Relaxed structures: NiSi

The outermost plane of Ni on both faces of a (001) film of NiSi was replaced by Ru, Pd or Ir. The film has 16 atoms in its cell. They relaxed, at the in-plane lattice that an earlier step gave it.

A (001) film of NiSi, about 9 Å thick, relaxed in PBEsol (VASP):
16
Lattice="4.4687 0 0 0 4.4687 0 0 0 20.6057" pbc="T T F"
Si 2.991 1.578 6.486
Ni 3.851 3.848 6.713
Si 1.616 3.832 7.107
Ni 0.695 1.615 7.44
Ni 2.831 0.668 8.781
Si 3.722 2.898 8.755
Si 0.641 0.684 9.575
Ni 1.528 2.908 9.689
Ni 3.763 3.795 10.917
Si 2.875 1.55 11.031
Ni 0.597 1.567 11.824
Si 1.488 3.805 11.851
Ni 2.929 0.62 13.166
Si 3.85 2.871 13.499
Ni 1.616 2.855 13.892
Si 0.757 0.657 14.119

A (001) film of NiSi, about 9 Å thick, with Ru for the outermost Ni, relaxed in PBEsol (VASP):
16
Lattice="4.4687 0 0 0 4.4687 0 0 0 20.6324" pbc="T T F"
Si 2.966 1.607 6.486
Ru 3.772 3.844 6.561
Si 1.537 3.812 7.294
Ni 0.71 1.597 7.51
Si 3.759 2.95 8.737
Ni 2.881 0.712 8.8
Si 0.68 0.683 9.608
Ni 1.569 2.919 9.68
Si 2.914 1.552 11.024
Ni 3.803 3.784 10.953
Ni 0.647 1.522 11.833
Si 1.524 3.753 11.895
Ni 2.945 0.638 13.122
Si 3.772 2.891 13.339
Si 0.732 0.627 14.146
Ru 1.538 2.859 14.071

A (001) film of NiSi, about 9 Å thick, with Pd for the outermost Ni, relaxed in PBEsol (VASP):
16
Lattice="4.4687 0 0 0 4.4687 0 0 0 20.6324" pbc="T T F"
Si 2.901 1.537 6.431
Pd 3.874 3.794 6.489
Si 1.614 3.784 7.237
Ni 0.687 1.572 7.47
Ni 2.851 0.659 8.798
Si 3.743 2.878 8.765
Si 0.657 0.682 9.603
Ni 1.548 2.917 9.685
Ni 3.782 3.786 10.948
Si 2.891 1.552 11.029
Ni 0.617 1.575 11.834
Si 1.509 3.825 11.867
Ni 2.921 0.663 13.163
Si 3.849 2.919 13.395
Pd 1.639 2.909 14.144
Si 0.666 0.697 14.201

A (001) film of NiSi, about 9 Å thick, with Ir for the outermost Ni, relaxed in PBEsol (VASP):
16
Lattice="4.4687 0 0 0 4.4687 0 0 0 20.6324" pbc="T T F"
Si 2.958 1.559 6.423
Ir 3.796 3.792 6.568
Si 1.557 3.793 7.251
Ni 0.719 1.566 7.475
Ni 2.858 0.7 8.81
Si 3.762 2.9 8.768
Si 0.66 0.69 9.601
Ni 1.566 2.929 9.668
Si 2.894 1.545 11.032
Ni 3.8 3.774 10.964
Ni 0.623 1.535 11.822
Si 1.528 3.803 11.864
Ni 2.953 0.668 13.158
Si 3.791 2.91 13.381
Ir 1.562 2.911 14.064
Si 0.724 0.676 14.209
